Relaxed structures: SnGe12Si3

In SnGe12Si3, one Si atom in 9 (site 2 of 3) was replaced by Al, As or Sb. All runs used one cell of 48 atoms, in which the atoms and the lattice relaxed.

SnGe12Si3 (P3m1), relaxed in HSEsol:
{"group": "P3m1", "cell": {"a": 3.978, "c": 26.184}, "sites": [["Ge", "1a", 0, 0, 0.0458], ["Ge", "1a", 0, 0, 0.1986], ["Ge", "1a", 0, 0, 0.2915], ["Ge", "1a", 0, 0, 0.4477], ["Ge", "1a", 0, 0, 0.8001], ["Ge", "1b", "1/3", "2/3", 0.1672], ["Ge", "1b", "1/3", "2/3", 0.5869], ["Ge", "1b", "1/3", "2/3", 0.6801], ["Ge", "1c", "2/3", "1/3", 0.3226], ["Ge", "1c", "2/3", "1/3", 0.4165], ["Ge", "1c", "2/3", "1/3", 0.8315], ["Ge", "1c", "2/3", "1/3", 0.9254], ["Si", "1a", 0, 0, 0.7091], ["Si", "1a", 0, 0, 0.9545], ["Si", "1b", "1/3", "2/3", 0.0752], ["Sn", "1a", 0, 0, 0.5473]]}

SnGe12Si3 (P3m1), relaxed in HSE06:
{"group": "P3m1", "cell": {"a": 4.012, "c": 26.411}, "sites": [["Ge", "1a", 0, 0, 0.0457], ["Ge", "1a", 0, 0, 0.1985], ["Ge", "1a", 0, 0, 0.2914], ["Ge", "1a", 0, 0, 0.4479], ["Ge", "1a", 0, 0, 0.8], ["Ge", "1b", "1/3", "2/3", 0.167], ["Ge", "1b", "1/3", "2/3", 0.5869], ["Ge", "1b", "1/3", "2/3", 0.6801], ["Ge", "1c", "2/3", "1/3", 0.3226], ["Ge", "1c", "2/3", "1/3", 0.4166], ["Ge", "1c", "2/3", "1/3", 0.8315], ["Ge", "1c", "2/3", "1/3", 0.9254], ["Si", "1a", 0, 0, 0.7091], ["Si", "1a", 0, 0, 0.9546], ["Si", "1b", "1/3", "2/3", 0.0752], ["Sn", "1a", 0, 0, 0.5476]]}

Al substituting for Si (site 2 of 3) in SnGe12Si3 (P3m1), 1 in 9, relaxed in r2SCAN:
{"group": "P31m", "cell": {"a": 6.941, "c": 26.471}, "sites": [["Al", "1a", 0, 0, 0.0461], ["Ge", "1a", 0, 0, 0.1985], ["Ge", "1a", 0, 0, 0.5527], ["Ge", "1a", 0, 0, 0.7094], ["Ge", "1a", 0, 0, 0.8021], ["Ge", "1a", 0, 0, 0.9531], ["Ge", "2b", "1/3", "2/3", 0.2004], ["Ge", "2b", "1/3", "2/3", 0.5527], ["Ge", "2b", "1/3", "2/3", 0.7087], ["Ge", "2b", "1/3", "2/3", 0.801], ["Ge", "2b", "1/3", "2/3", 0.9548], ["Ge", "3c", 0, 0.3329, 0.6776], ["Ge", "3c", 0, 0.3332, 0.5841], ["Ge", "3c", 0, 0.3368, 0.1677], ["Ge", "3c", 0, 0.3407, 0.0745], ["Ge", "3c", 0, 0.6648, 0.8331], ["Ge", "3c", 0, 0.6671, 0.4123], ["Ge", "3c", 0, 0.6674, 0.3193], ["Si", "1a", 0, 0, 0.2895], ["Si", "2b", "1/3", "2/3", 0.0464], ["Si", "2b", "1/3", "2/3", 0.2907], ["Si", "3c", 0, 0.6673, 0.9246], ["Sn", "1a", 0, 0, 0.4534], ["Sn", "2b", "1/3", "2/3", 0.4532]]}

Al substituting for Si (site 2 of 3) in SnGe12Si3 (P3m1), 1 in 9, relaxed in PBEsol:
{"group": "P31m", "cell": {"a": 6.935, "c": 26.44}, "sites": [["Al", "1a", 0, 0, 0.0463], ["Ge", "1a", 0, 0, 0.1982], ["Ge", "1a", 0, 0, 0.5527], ["Ge", "1a", 0, 0, 0.7097], ["Ge", "1a", 0, 0, 0.8024], ["Ge", "1a", 0, 0, 0.9533], ["Ge", "2b", "1/3", "2/3", 0.2003], ["Ge", "2b", "1/3", "2/3", 0.5526], ["Ge", "2b", "1/3", "2/3", 0.7088], ["Ge", "2b", "1/3", "2/3", 0.8012], ["Ge", "2b", "1/3", "2/3", 0.9549], ["Ge", "3c", 0, 0.3327, 0.6777], ["Ge", "3c", 0, 0.3332, 0.5841], ["Ge", "3c", 0, 0.3369, 0.1675], ["Ge", "3c", 0, 0.341, 0.0742], ["Ge", "3c", 0, 0.6646, 0.8334], ["Ge", "3c", 0, 0.6672, 0.4121], ["Ge", "3c", 0, 0.6676, 0.319], ["Si", "1a", 0, 0, 0.2892], ["Si", "2b", "1/3", "2/3", 0.0465], ["Si", "2b", "1/3", "2/3", 0.2906], ["Si", "3c", 0, 0.6672, 0.9249], ["Sn", "1a", 0, 0, 0.4535], ["Sn", "2b", "1/3", "2/3", 0.4532]]}

Al substituting for Si (site 2 of 3) in SnGe12Si3 (P3m1), 1 in 9, relaxed in HSE06:
{"group": "P31m", "cell": {"a": 6.95, "c": 26.514}, "sites": [["Al", "1a", 0, 0, 0.0459], ["Ge", "1a", 0, 0, 0.1986], ["Ge", "1a", 0, 0, 0.5526], ["Ge", "1a", 0, 0, 0.7094], ["Ge", "1a", 0, 0, 0.8021], ["Ge", "1a", 0, 0, 0.953], ["Ge", "2b", "1/3", "2/3", 0.2006], ["Ge", "2b", "1/3", "2/3", 0.5525], ["Ge", "2b", "1/3", "2/3", 0.7086], ["Ge", "2b", "1/3", "2/3", 0.801], ["Ge", "2b", "1/3", "2/3", 0.9547], ["Ge", "3c", 0, 0.3329, 0.6776], ["Ge", "3c", 0, 0.3332, 0.584], ["Ge", "3c", 0, 0.3369, 0.1677], ["Ge", "3c", 0, 0.341, 0.0746], ["Ge", "3c", 0, 0.6647, 0.8331], ["Ge", "3c", 0, 0.6672, 0.4123], ["Ge", "3c", 0, 0.6675, 0.3194], ["Si", "1a", 0, 0, 0.2895], ["Si", "2b", "1/3", "2/3", 0.0463], ["Si", "2b", "1/3", "2/3", 0.2909], ["Si", "3c", 0, 0.6672, 0.9245], ["Sn", "1a", 0, 0, 0.4535], ["Sn", "2b", "1/3", "2/3", 0.4532]]}

As substituting for Si (site 2 of 3) in SnGe12Si3 (P3m1), 1 in 9, spin-polarized, relaxed in r2SCAN:
{"group": "P31m", "cell": {"a": 6.968, "c": 26.319}, "sites": [["As", "1a", 0, 0, 0.0469], ["Ge", "1a", 0, 0, 0.1986], ["Ge", "1a", 0, 0, 0.5527], ["Ge", "1a", 0, 0, 0.7087], ["Ge", "1a", 0, 0, 0.8017], ["Ge", "1a", 0, 0, 0.9525], ["Ge", "2b", "1/3", "2/3", 0.1999], ["Ge", "2b", "1/3", "2/3", 0.5525], ["Ge", "2b", "1/3", "2/3", 0.7088], ["Ge", "2b", "1/3", "2/3", 0.8019], ["Ge", "2b", "1/3", "2/3", 0.9538], ["Ge", "3c", 0, 0.3335, 0.6778], ["Ge", "3c", 0, 0.3335, 0.5837], ["Ge", "3c", 0, 0.3352, 0.1688], ["Ge", "3c", 0, 0.3493, 0.0753], ["Ge", "3c", 0, 0.667, 0.4129], ["Ge", "3c", 0, 0.6671, 0.8328], ["Ge", "3c", 0, 0.6672, 0.3194], ["Si", "1a", 0, 0, 0.29], ["Si", "2b", "1/3", "2/3", 0.0446], ["Si", "2b", "1/3", "2/3", 0.2908], ["Si", "3c", 0, 0.6654, 0.9249], ["Sn", "1a", 0, 0, 0.4526], ["Sn", "2b", "1/3", "2/3", 0.4524]]}

As substituting for Si (site 2 of 3) in SnGe12Si3 (P3m1), 1 in 9, spin-polarized, relaxed in PBEsol:
{"group": "P31m", "cell": {"a": 6.968, "c": 26.296}, "sites": [["As", "1a", 0, 0, 0.0466], ["Ge", "1a", 0, 0, 0.1984], ["Ge", "1a", 0, 0, 0.5533], ["Ge", "1a", 0, 0, 0.7087], ["Ge", "1a", 0, 0, 0.8018], ["Ge", "1a", 0, 0, 0.9522], ["Ge", "2b", "1/3", "2/3", 0.1996], ["Ge", "2b", "1/3", "2/3", 0.5531], ["Ge", "2b", "1/3", "2/3", 0.7089], ["Ge", "2b", "1/3", "2/3", 0.802], ["Ge", "2b", "1/3", "2/3", 0.9535], ["Ge", "3c", 0, 0.3335, 0.6783], ["Ge", "3c", 0, 0.3335, 0.584], ["Ge", "3c", 0, 0.335, 0.1688], ["Ge", "3c", 0, 0.3481, 0.0751], ["Ge", "3c", 0, 0.6671, 0.4124], ["Ge", "3c", 0, 0.6671, 0.8328], ["Ge", "3c", 0, 0.6672, 0.3188], ["Si", "1a", 0, 0, 0.2898], ["Si", "2b", "1/3", "2/3", 0.0443], ["Si", "2b", "1/3", "2/3", 0.2905], ["Si", "3c", 0, 0.6654, 0.9251], ["Sn", "1a", 0, 0, 0.4534], ["Sn", "2b", "1/3", "2/3", 0.4531]]}

Sb substituting for Si (site 2 of 3) in SnGe12Si3 (P3m1), 1 in 9, relaxed in r2SCAN:
{"group": "P31m", "cell": {"a": 6.994, "c": 26.396}, "sites": [["Ge", "1a", 0, 0, 0.1993], ["Ge", "1a", 0, 0, 0.5529], ["Ge", "1a", 0, 0, 0.708], ["Ge", "1a", 0, 0, 0.8011], ["Ge", "1a", 0, 0, 0.9464], ["Ge", "2b", "1/3", "2/3", 0.2021], ["Ge", "2b", "1/3", "2/3", 0.5526], ["Ge", "2b", "1/3", "2/3", 0.7075], ["Ge", "2b", "1/3", "2/3", 0.8003], ["Ge", "2b", "1/3", "2/3", 0.9528], ["Ge", "3c", 0, 0.3332, 0.6772], ["Ge", "3c", 0, 0.3334, 0.5832], ["Ge", "3c", 0, 0.3374, 0.1711], ["Ge", "3c", 0, 0.3628, 0.0777], ["Ge", "3c", 0, 0.6652, 0.8312], ["Ge", "3c", 0, 0.6675, 0.4138], ["Ge", "3c", 0, 0.6677, 0.3205], ["Sb", "1a", 0, 0, 0.0461], ["Si", "1a", 0, 0, 0.2908], ["Si", "2b", "1/3", "2/3", 0.0441], ["Si", "2b", "1/3", "2/3", 0.2926], ["Si", "3c", 0, 0.6627, 0.923], ["Sn", "1a", 0, 0, 0.4532], ["Sn", "2b", "1/3", "2/3", 0.4527]]}

Sb substituting for Si (site 2 of 3) in SnGe12Si3 (P3m1), 1 in 9, relaxed in PBEsol:
{"group": "P31m", "cell": {"a": 6.986, "c": 26.421}, "sites": [["Ge", "1a", 0, 0, 0.1989], ["Ge", "1a", 0, 0, 0.5534], ["Ge", "1a", 0, 0, 0.7083], ["Ge", "1a", 0, 0, 0.8012], ["Ge", "1a", 0, 0, 0.9463], ["Ge", "2b", "1/3", "2/3", 0.2018], ["Ge", "2b", "1/3", "2/3", 0.553], ["Ge", "2b", "1/3", "2/3", 0.7078], ["Ge", "2b", "1/3", "2/3", 0.8004], ["Ge", "2b", "1/3", "2/3", 0.9528], ["Ge", "3c", 0, 0.3331, 0.6777], ["Ge", "3c", 0, 0.3335, 0.5837], ["Ge", "3c", 0, 0.3373, 0.1708], ["Ge", "3c", 0, 0.3626, 0.0774], ["Ge", "3c", 0, 0.6653, 0.8313], ["Ge", "3c", 0, 0.6676, 0.4132], ["Ge", "3c", 0, 0.6679, 0.3198], ["Sb", "1a", 0, 0, 0.0459], ["Si", "1a", 0, 0, 0.2902], ["Si", "2b", "1/3", "2/3", 0.0437], ["Si", "2b", "1/3", "2/3", 0.2922], ["Si", "3c", 0, 0.6626, 0.9231], ["Sn", "1a", 0, 0, 0.454], ["Sn", "2b", "1/3", "2/3", 0.4535]]}

Sb substituting for Si (site 2 of 3) in SnGe12Si3 (P3m1), 1 in 9, relaxed in HSE06:
{"group": "P31m", "cell": {"a": 7.01, "c": 26.384}, "sites": [["Ge", "1a", 0, 0, 0.1994], ["Ge", "1a", 0, 0, 0.5526], ["Ge", "1a", 0, 0, 0.708], ["Ge", "1a", 0, 0, 0.8014], ["Ge", "1a", 0, 0, 0.9461], ["Ge", "2b", "1/3", "2/3", 0.202], ["Ge", "2b", "1/3", "2/3", 0.5523], ["Ge", "2b", "1/3", "2/3", 0.7075], ["Ge", "2b", "1/3", "2/3", 0.8006], ["Ge", "2b", "1/3", "2/3", 0.9525], ["Ge", "3c", 0, 0.3331, 0.6772], ["Ge", "3c", 0, 0.3333, 0.583], ["Ge", "3c", 0, 0.3369, 0.1712], ["Ge", "3c", 0, 0.361, 0.0775], ["Ge", "3c", 0, 0.6651, 0.8312], ["Ge", "3c", 0, 0.6674, 0.4142], ["Ge", "3c", 0, 0.6675, 0.3207], ["Sb", "1a", 0, 0, 0.0459], ["Si", "1a", 0, 0, 0.2912], ["Si", "2b", "1/3", "2/3", 0.044], ["Si", "2b", "1/3", "2/3", 0.2928], ["Si", "3c", 0, 0.6626, 0.9232], ["Sn", "1a", 0, 0, 0.4527], ["Sn", "2b", "1/3", "2/3", 0.4523]]}
